Relaxed structures: Co2ZrSi2

Hydrostatic pressure was applied to Co2ZrSi2. The atoms and the lattice relaxed at each pressure.

Co2ZrSi2 (I4/mmm), at 5 GPa, relaxed in PBEsol (VASP):
{"group": "I4/mmm", "cell": {"a": 3.674, "c": 9.512}, "sites": [["Co", "4d", 0, 0.5, 0.25], ["Si", "4e", 0, 0, 0.3782], ["Zr", "2a", 0, 0, 0]]}

Co2ZrSi2 (I4/mmm), at 5 GPa, relaxed in LDA (GPAW):
{"group": "I4/mmm", "cell": {"a": 3.654, "c": 9.444}, "sites": [["Co", "4d", 0, 0.5, 0.25], ["Si", "4e", 0, 0, 0.3781], ["Zr", "2a", 0, 0, 0]]}

Co2ZrSi2 (I4/mmm), at 10 GPa, relaxed in PBEsol (VASP):
{"group": "I4/mmm", "cell": {"a": 3.647, "c": 9.448}, "sites": [["Co", "4d", 0, 0.5, 0.25], ["Si", "4e", 0, 0, 0.3785], ["Zr", "2a", 0, 0, 0]]}

Co2ZrSi2 (I4/mmm), at 10 GPa, relaxed in LDA (GPAW):
{"group": "I4/mmm", "cell": {"a": 3.628, "c": 9.385}, "sites": [["Co", "4d", 0, 0.5, 0.25], ["Si", "4e", 0, 0, 0.3785], ["Zr", "2a", 0, 0, 0]]}

Co2ZrSi2 (I4/mmm), at 15 GPa, relaxed in PBEsol (VASP):
{"group": "I4/mmm", "cell": {"a": 3.623, "c": 9.39}, "sites": [["Co", "4d", 0, 0.5, 0.25], ["Si", "4e", 0, 0, 0.3788], ["Zr", "2a", 0, 0, 0]]}

Co2ZrSi2 (I4/mmm), at 15 GPa, relaxed in LDA (GPAW):
{"group": "I4/mmm", "cell": {"a": 3.604, "c": 9.331}, "sites": [["Co", "4d", 0, 0.5, 0.25], ["Si", "4e", 0, 0, 0.3788], ["Zr", "2a", 0, 0, 0]]}

Co2ZrSi2 (I4/mmm), at 20 GPa, relaxed in PBEsol (VASP):
{"group": "I4/mmm", "cell": {"a": 3.6, "c": 9.336}, "sites": [["Co", "4d", 0, 0.5, 0.25], ["Si", "4e", 0, 0, 0.3791], ["Zr", "2a", 0, 0, 0]]}

Co2ZrSi2 (I4/mmm), at 20 GPa, relaxed in LDA (GPAW):
{"group": "I4/mmm", "cell": {"a": 3.582, "c": 9.281}, "sites": [["Co", "4d", 0, 0.5, 0.25], ["Si", "4e", 0, 0, 0.3791], ["Zr", "2a", 0, 0, 0]]}
